Relaxed structures: Ti2CoCuSb2

Films of Ti2CoCuSb2 with (11-20) faces were cut to different thicknesses. Each has the bulk's composition, and bare surfaces. Indices refer to the conventional cell of the ordered crystal (R3m). On the cubic axes of the simpler crystal in which Co and Cu aren't told apart, (11-20) is of the type {110}. The in-plane lattice was held at the bulk's, and all atoms relaxed.

The (11-20) surface of Ti2CoCuSb2 (R3m), 4.2 Å film, relaxed in PBEsol:
12
Lattice="7.2186 0.0003 0 -2.4193 6.8215 0 0 0 15.0895" pbc="T T F"
Sb 1.243 4.298 6.19
Sb 6.039 0.809 6.38
Cu 5.94 3.455 6.401
Ti 3.494 2.485 6.681
Ti -1.088 6.011 6.8
Co 1.168 6.82 6.785
Ti 0.122 2.6 8.29
Co 2.378 3.409 8.304
Ti 2.285 5.895 8.408
Cu 7.15 0.044 8.688
Sb 4.829 4.22 8.709
Sb 2.453 0.887 8.9

The (11-20) surface of Ti2CoCuSb2 (R3m), 6.3 Å film, relaxed in PBEsol:
18
Lattice="7.2186 0.0003 0 -2.4193 6.8215 0 0 0 17.179" pbc="T T F"
Sb 6.011 0.784 6.32
Sb 1.3 4.26 6.332
Cu -1.19 3.398 6.497
Ti -1.097 5.975 6.613
Co 3.543 0.003 6.684
Ti 3.584 2.489 6.653
Cu 7.106 0.081 8.589
Sb 2.328 0.898 8.589
Ti 0.082 2.688 8.589
Co 2.404 3.389 8.589
Sb 4.775 4.302 8.589
Ti 2.215 5.989 8.589
Co 3.543 0.003 10.495
Ti 3.584 2.489 10.526
Ti -1.097 5.975 10.566
Cu -1.19 3.398 10.682
Sb 1.3 4.26 10.847
Sb 6.011 0.784 10.859

The (11-20) surface of Ti2CoCuSb2 (R3m), 8.4 Å film, relaxed in PBEsol:
24
Lattice="7.2186 0.0003 0 -2.4193 6.8215 0 0 0 19.2685" pbc="T T F"
Sb 6.027 0.787 6.304
Sb 1.284 4.256 6.289
Cu -1.204 3.403 6.481
Ti 3.55 2.461 6.623
Ti -1.074 6.002 6.604
Co 1.144 6.821 6.739
Ti 0.072 2.621 8.541
Co 2.362 3.4 8.547
Ti 2.308 5.967 8.517
Cu 7.173 0.043 8.593
Sb 4.752 4.275 8.555
Sb 2.402 0.895 8.683
Sb 1.193 4.306 10.585
Sb 5.962 0.865 10.713
Cu 5.963 3.454 10.675
Ti -1.137 6.032 10.727
Co 1.152 6.811 10.721
Ti 3.517 2.556 10.751
Co 2.353 3.41 12.53
Ti 2.341 5.872 12.646
Ti 0.135 2.591 12.664
Cu -2.414 6.814 12.788
Sb 2.493 0.845 12.98
Sb 4.817 4.197 12.965
